Magnetic moments of V3Pd10Tl9 (C2/m)

The starting structure is that of Pd13Tl9 (P-3m1), with the Pd on one of its sites replaced by V.

Method
VASP relaxed the atoms and the lattice in PBE, with PBE PAW potentials (V_pv, Pd, Tl_d), a 520 eV cutoff, Gaussian smearing of 0.1 eV and 3×3×5 k-points along the computed cell's own vectors. The spins are collinear and spin–orbit coupling is left out, so no moment has an orbital part. An atom's moment is the part within a sphere round it, so the atoms' moments needn't add up to the cell's. In a test, such moments on V to Ni lay typically 0.2 to 0.4 μB from measured ordered moments. In a test, a search of spin orders like the one below ended with antiparallel spins for three in four known antiferromagnets, and with parallel ones for seven in eight ferromagnets.

Computing times, on virtual CPUs of a shared server
Method | k-points | Work | Runs | Total CPU time
PBE (VASP) | 3×3×5 | 1 cell of 22 atoms, relaxed | 6 | 7.1 h
A total includes any relaxation, mostly from another method's geometry, and further runs for band edges, spin states, other properties or references, whose cells and meshes can differ.

The relaxed crystal lies within 0.1 Å of the higher symmetry P-3m1. In a test of crystals so near a higher symmetry, about one in twenty had stopped over 1 meV per atom short of its minimum. The PBE formation energy is against the pure elements, each relaxed by the same method, and has no fitted corrections. In a test on known compounds, such values lay typically 0.05 eV per atom from measured enthalpies, and over 0.18 in one case of ten. It doesn't show whether the crystal is stable against other compounds.

Results
Property | Method and value
Net spin moment of the 22-atom cell | PBE gives 2.90 μB
Formation energy | PBE gives −0.023 eV/atom
Volume | PBE gives 19.21 Å³ per atom

In PBE the state given has antiparallel spins that don't cancel, and no gap or one of under 0.1 eV. Its spins started with sizes of 2.5 μB on V. The crystal was first relaxed from a start with parallel spins, and one other pattern of signs was then tried at that geometry. That lay 33 meV per atom of V below the first state, so it was relaxed in its turn and is the one given. The first had parallel spins, with a net moment of 8.35 μB for this cell. An order that wasn't tried may lie lower. The relaxation kept the symmetry of the atoms and their starting spins. Any distortions of under 0.02 Å were then averaged out. The crystal started in the space group P-3m1 and ended in C2/m. That change may belong to this one state at 0 K, and need not be seen in a sample.

Structure
The crystal is monoclinic (C2/m). Its 22-atom cell in extended XYZ format, in Å:
22
Lattice="9.2279 -0.0036 0.0188 -4.6171 7.9898 -0.0188 0.0116 -0.0067 5.7342" pbc="T T T"
V 4.614 -0.002 0.009
V -2.309 3.995 -0.009
V 2.305 3.993 0
Pd 0 0 0
Pd 4.62 -0.005 2.877
Pd -2.303 3.992 2.858
Pd 2.311 3.99 2.867
Pd -2.35 6.681 4.365
Pd 0.011 2.591 4.391
Pd 2.373 6.682 4.391
Pd 2.25 1.298 1.343
Pd 4.612 5.389 1.343
Pd 6.973 1.299 1.369
Tl 0.006 -0.003 2.867
Tl 0.012 5.317 4.32
Tl 4.61 2.662 1.415
Tl -1.953 6.452 1.469
Tl 0.001 3.076 1.48
Tl 1.947 6.448 1.48
Tl 2.675 1.532 4.254
Tl 4.622 4.904 4.254
Tl 6.575 1.528 4.266

Spin moments in μB, in the same order of atoms:
PBE: 2.39 2.39 −2.38 0.00 0.08 0.08 −0.11 0.05 −0.01 −0.01 −0.01 −0.01 0.05 0.00 0.00 0.00 −0.01 0.00 0.00 0.00 0.00 −0.01